Relaxed structures: PbSn3Se4

In PbSn3Se4, one Se atom in 16 (next to 1 Pb and 5 Sn) was replaced by P or S. All runs used one cell of 32 atoms, in which the atoms and the lattice relaxed.

P substituting for Se (next to 1 Pb and 5 Sn) in PbSn3Se4 (Cmmm), 1 in 16, relaxed in r2SCAN (VASP):
{"group": "Imm2", "cell": {"a": 8.469, "b": 17.147, "c": 12.081}, "sites": [["P", "2b", 0, 0.5, 0.2545], ["Pb", "2a", 0, 0, 0.0026], ["Pb", "2b", 0, 0.5, 0.0083], ["Pb", "4d", 0, 0.2488, 0.9982], ["Se", "2a", 0, 0, 0.2534], ["Se", "2a", 0, 0, 0.7479], ["Se", "2b", 0, 0.5, 0.749], ["Se", "4d", 0, 0.2518, 0.2517], ["Se", "4d", 0, 0.2525, 0.7463], ["Se", "8e", 0.2433, 0.3753, 0.4979], ["Se", "8e", 0.245, 0.1251, 0.4985], ["Sn", "2a", 0, 0, 0.4975], ["Sn", "2b", 0, 0.5, 0.4881], ["Sn", "4d", 0, 0.2491, 0.5029], ["Sn", "8e", 0.2362, 0.3819, 0.2521], ["Sn", "8e", 0.2448, 0.3745, 0.7516]]}

P substituting for Se (next to 1 Pb and 5 Sn) in PbSn3Se4 (Cmmm), 1 in 16, relaxed in PBEsol (VASP):
{"group": "Imm2", "cell": {"a": 8.354, "b": 16.979, "c": 11.945}, "sites": [["P", "2b", 0, 0.5, 0.254], ["Pb", "2a", 0, 0, 0.0018], ["Pb", "2b", 0, 0.5, 0.0081], ["Pb", "4d", 0, 0.2489, 0.9979], ["Se", "2a", 0, 0, 0.2533], ["Se", "2a", 0, 0, 0.7476], ["Se", "2b", 0, 0.5, 0.7482], ["Se", "4d", 0, 0.2501, 0.7469], ["Se", "4d", 0, 0.2509, 0.2525], ["Se", "8e", 0.2433, 0.3752, 0.4997], ["Se", "8e", 0.2447, 0.1251, 0.5001], ["Sn", "2a", 0, 0, 0.4983], ["Sn", "2b", 0, 0.5, 0.4884], ["Sn", "4d", 0, 0.2492, 0.5019], ["Sn", "8e", 0.2376, 0.3814, 0.2505], ["Sn", "8e", 0.2454, 0.3744, 0.7503]]}

S substituting for Se (next to 1 Pb and 5 Sn) in PbSn3Se4 (Cmmm), 1 in 16, relaxed in r2SCAN (VASP) (doubtful: the cells may differ in a second way, such as a distortion that only some of them made, so their differences needn't come from the stated change):
{"group": "Imm2", "cell": {"a": 8.561, "b": 17.113, "c": 12.178}, "sites": [["Pb", "2a", 0, 0, 0.0036], ["Pb", "2b", 0, 0.5, 0.0057], ["Pb", "4d", 0, 0.2497, 0.0026], ["S", "2b", 0, 0.5, 0.2599], ["Se", "2a", 0, 0, 0.251], ["Se", "2a", 0, 0, 0.7457], ["Se", "2b", 0, 0.5, 0.753], ["Se", "4d", 0, 0.2476, 0.7459], ["Se", "4d", 0, 0.2502, 0.2511], ["Se", "8e", 0.2444, 0.375, 0.4894], ["Se", "8e", 0.245, 0.1249, 0.4898], ["Sn", "2a", 0, 0, 0.5038], ["Sn", "2b", 0, 0.5, 0.4909], ["Sn", "4d", 0, 0.2498, 0.5032], ["Sn", "8e", 0.2458, 0.3765, 0.2578], ["Sn", "8e", 0.249, 0.3754, 0.7582]]}

S substituting for Se (next to 1 Pb and 5 Sn) in PbSn3Se4 (Cmmm), 1 in 16, relaxed in PBEsol (VASP):
{"group": "Imm2", "cell": {"a": 8.458, "b": 16.894, "c": 11.95}, "sites": [["Pb", "2a", 0, 0, 0.0004], ["Pb", "2b", 0, 0.5, 0.0047], ["Pb", "4d", 0, 0.2496, 0.9997], ["S", "2b", 0, 0.5, 0.254], ["Se", "2a", 0, 0, 0.2525], ["Se", "2a", 0, 0, 0.7471], ["Se", "2b", 0, 0.5, 0.7481], ["Se", "4d", 0, 0.2475, 0.747], ["Se", "4d", 0, 0.2504, 0.2525], ["Se", "8e", 0.2439, 0.3751, 0.4994], ["Se", "8e", 0.2449, 0.1249, 0.4993], ["Sn", "2a", 0, 0, 0.5], ["Sn", "2b", 0, 0.5, 0.4945], ["Sn", "4d", 0, 0.2496, 0.5007], ["Sn", "8e", 0.2453, 0.3773, 0.2506], ["Sn", "8e", 0.2486, 0.3747, 0.7505]]}
